Relaxed structures: Rb2Ni3S4

In Rb2Ni3S4, every Ni atom was replaced by Co, Cu or Pt. Each began in the structure of Rb2Ni3S4, and the atoms and the lattice relaxed within its symmetry.

Rb2Ni3S4 (Fmmm), relaxed in WC (SIESTA):
{"group": "Fmmm", "cell": {"a": 5.813, "b": 9.857, "c": 13.523}, "sites": [["Ni", "4a", 0, 0, 0], ["Ni", "8e", 0.25, 0.25, 0], ["Rb", "8i", 0, 0, 0.3409], ["S", "16m", 0, 0.1678, 0.1071]]}

Rb2Co3S4 (Fmmm), spin-polarized, relaxed in PBEsol (VASP):
{"group": "Fmmm", "cell": {"a": 5.634, "b": 9.633, "c": 14.069}, "sites": [["Co", "4a", 0, 0, 0], ["Co", "8e", 0.25, 0.25, 0], ["Rb", "8i", 0, 0, 0.3401], ["S", "16m", 0, 0.167, 0.1038]]}

Rb2Co3S4 (Fmmm), spin-polarized, relaxed in WC (SIESTA):
{"group": "Fmmm", "cell": {"a": 5.661, "b": 9.672, "c": 13.927}, "sites": [["Co", "4a", 0, 0, 0], ["Co", "8e", 0.25, 0.25, 0], ["Rb", "8i", 0, 0, 0.3401], ["S", "16m", 0, 0.167, 0.1063]]}

Rb2Cu3S4 (Fmmm), relaxed in PBEsol (VASP):
{"group": "Fmmm", "cell": {"a": 6.106, "b": 9.732, "c": 14.058}, "sites": [["Cu", "4a", 0, 0, 0], ["Cu", "8e", 0.25, 0.25, 0], ["Rb", "8i", 0, 0, 0.3306], ["S", "16m", 0, 0.1748, 0.1096]]}

Rb2Cu3S4 (Fmmm), relaxed in WC (SIESTA):
{"group": "Fmmm", "cell": {"a": 6.073, "b": 9.808, "c": 14.013}, "sites": [["Cu", "4a", 0, 0, 0], ["Cu", "8e", 0.25, 0.25, 0], ["Rb", "8i", 0, 0, 0.3329], ["S", "16m", 0, 0.1725, 0.1127]]}

Rb2Pt3S4 (Fmmm), relaxed in WC (SIESTA):
{"group": "Fmmm", "cell": {"a": 6.405, "b": 10.837, "c": 12.789}, "sites": [["Pt", "4a", 0, 0, 0], ["Pt", "8e", 0.25, 0.25, 0], ["Rb", "8i", 0, 0, 0.3493], ["S", "16m", 0, 0.1685, 0.1173]]}

Rb2Pt3S4 (Fmmm), held on the lattice of Rb2Ni3S4, relaxed in r2SCAN (VASP):
{"group": "Fmmm", "cell": {"a": 5.863, "b": 9.936, "c": 13.791}, "sites": [["Pt", "4a", 0, 0, 0], ["Pt", "8e", 0.25, 0.25, 0], ["Rb", "8i", 0, 0, 0.3407], ["S", "16m", 0, 0.1683, 0.1184]]}

Rb2Pt3S4 (Fmmm), held on the lattice of Rb2Ni3S4, relaxed in PBEsol (VASP):
{"group": "Fmmm", "cell": {"a": 5.809, "b": 9.86, "c": 13.593}, "sites": [["Pt", "4a", 0, 0, 0], ["Pt", "8e", 0.25, 0.25, 0], ["Rb", "8i", 0, 0, 0.3419], ["S", "16m", 0, 0.1683, 0.1203]]}

Rb2Pt3S4 (Fmmm), held on the lattice of Rb2Ni3S4, relaxed in WC (SIESTA):
{"group": "Fmmm", "cell": {"a": 5.812, "b": 9.857, "c": 13.523}, "sites": [["Pt", "4a", 0, 0, 0], ["Pt", "8e", 0.25, 0.25, 0], ["Rb", "8i", 0, 0, 0.3431], ["S", "16m", 0, 0.1684, 0.1231]]}
